Relaxed structures: Mo4SeS3Te4

One point defect at a time was put into a sheet of Mo4SeS3Te4: Mo vacancy (next to 3 S and 3 Te); Mo vacancy (next to 2 S, 1 Se and 3 Te). The perfect cell has 36 atoms. Its lattice was held, and the atoms relaxed.

A neutral Mo vacancy (next to 3 S and 3 Te) in a sheet of Mo4SeS3Te4, 36-atom cell, spin-polarized, relaxed in PBEsol:
35
Lattice="0 11.5336 0 -9.9884 -5.7668 0 0 0 16.4253" pbc="T T F"
Te -3.319 -1.903 6.449
Te -8.335 0.943 6.449
Te -4.972 0.961 6.449
Te -6.669 3.864 6.449
Te -5.016 6.728 6.449
Te -1.654 6.709 6.449
Te -8.377 -4.775 6.513
Te -1.612 0.992 6.513
Te 0 3.783 6.513
Te -6.69 -1.94 6.557
Te -3.299 3.827 6.557
Te 0 9.647 6.557
Mo -6.659 1.922 8.335
Mo -3.329 7.689 8.335
Mo -4.984 -0.955 8.366
Mo -1.737 -0.951 8.434
Mo -8.368 -0.904 8.434
Mo -3.357 1.855 8.434
Mo -8.252 4.816 8.434
Mo -5.004 4.812 8.366
Mo -1.62 4.863 8.434
Mo -6.632 7.622 8.434
Mo 0 7.677 8.366
S -5.054 0.943 9.825
S -1.74 0.918 9.825
S -8.309 1.022 9.825
S -6.613 3.802 9.825
S 0 3.931 9.825
S -8.249 6.685 9.825
S -4.934 6.71 9.825
S -1.679 6.789 9.825
S -3.375 9.569 9.825
Se -6.669 -1.928 10.018
Se -3.319 3.839 10.018
Se 0 9.623 10.018

A neutral Mo vacancy (next to 2 S, 1 Se and 3 Te) in a sheet of Mo4SeS3Te4, 36-atom cell, spin-polarized, relaxed in PBEsol:
35
Lattice="0 11.5336 0 -9.9884 -5.7668 0 0 0 16.4253" pbc="T T F"
Te -9.977 -1.972 6.434
Te -3.335 -1.917 6.446
Te -8.322 6.721 6.446
Te -1.702 6.763 6.434
Te -6.67 -1.921 6.501
Te -8.359 0.941 6.508
Te -4.962 1.011 6.474
Te -1.666 0.987 6.501
Te -6.6 3.847 6.474
Te -4.972 6.713 6.501
Te -0.004 9.601 6.501
Te -3.078 3.99 6.719
Mo -9.933 -3.893 8.416
Mo -8.364 -1.009 8.402
Mo -4.98 -0.927 8.358
Mo -1.688 -0.943 8.365
Mo -6.668 1.917 8.369
Mo -8.288 4.801 8.358
Mo -6.655 7.66 8.365
Mo -0.061 7.678 8.402
Mo -3.344 7.761 8.416
Mo -3.332 1.894 8.456
Mo -5.02 4.817 8.456
S -0.026 3.778 9.735
S -1.735 6.739 9.735
S -3.35 -1.86 9.834
S -8.362 0.939 9.817
S -5.036 0.956 9.841
S -6.685 3.811 9.841
S -8.281 6.679 9.834
S -1.65 0.951 9.862
S -4.996 6.746 9.862
Se -6.639 -1.929 9.992
Se -9.984 3.866 9.992
Se -3.421 3.792 10.1
